BaPbZrHfO6 (I-4)

This crystal was built from Sr2ZrTiO6 (Cm; itself made from BaTiO3 by substitution) by replacing Ti by Hf, then relaxing it anew from a structure of space group I4/m, then replacing 50% of the Sr by Pb in an ordered pattern, then replacing Sr by Ba.

Method
We optimised the atoms and lattice with plane-wave PBEsol in Quantum ESPRESSO, keeping the symmetry. We then ran the hybrid HSE06@PBE (GPAW) on the result. For comparison we relaxed it with the machine-learned potential MACE-MPA-0+D3(BJ).

Computing times, on virtual CPUs of a shared server
Method | k-points | One run
PBEsol (Quantum ESPRESSO) | 6×6×6 | 2.4 min on 4 CPUs
r2SCAN (VASP) | 6×6×6 | not given
HSE06@PBE (GPAW) | 3×3×3 | not given
MACE-MPA-0+D3(BJ) | n/a | under 1 s on 1 CPU
One run is the wall time to compute the 10-atom cell from scratch, at fixed geometry with those k-points, plus any analysis of its bands, orbitals and charges, which differs between methods.

A machine-learned potential finds that this structure, once disturbed, distorts and gains at least 8 meV per atom. The HSE06@PBE k-mesh misses a band edge, which was reached by a step of 0.72 eV along the PBEsol bands. Spin-orbit coupling is left out of the properties listed below, though the crystal holds Pb.

Properties
Method | Band gap (eV) | Formation energy (eV/atom) | Volume per atom (Å³) | Harmonic-mean hole mass (m_e)
PBEsol | 3.32 | −3.009 | 14.17 | 1.14
HSE06@PBE | 4.71 | n/a | n/a | n/a
MACE-MPA-0+D3(BJ) | n/a | −3.129 | 14.53 | n/a

In PBEsol the gap is indirect; the valence edge is mainly O p; the conduction edge is mainly Pb p.

Stability
At 0 K, MACE-MPA-0+D3(BJ) finds it unstable, with imaginary vibration at the zone centre (down to 60i cm⁻¹).

Structure
{"space_group": "I-4 (No. 82)", "abc_angstrom": [5.826, 5.826, 8.352], "angles": [90, 90, 90], "sites": [["O", "4e", 0, 0, 0.2492], ["O", "8g", 0.2894, 0.209, 0.009], ["Hf", "2a", 0, 0, 0], ["Pb", "2d", 0.5, 0, 0.25], ["Ba", "2c", 0, 0.5, 0.25], ["Zr", "2b", 0, 0, 0.5]]}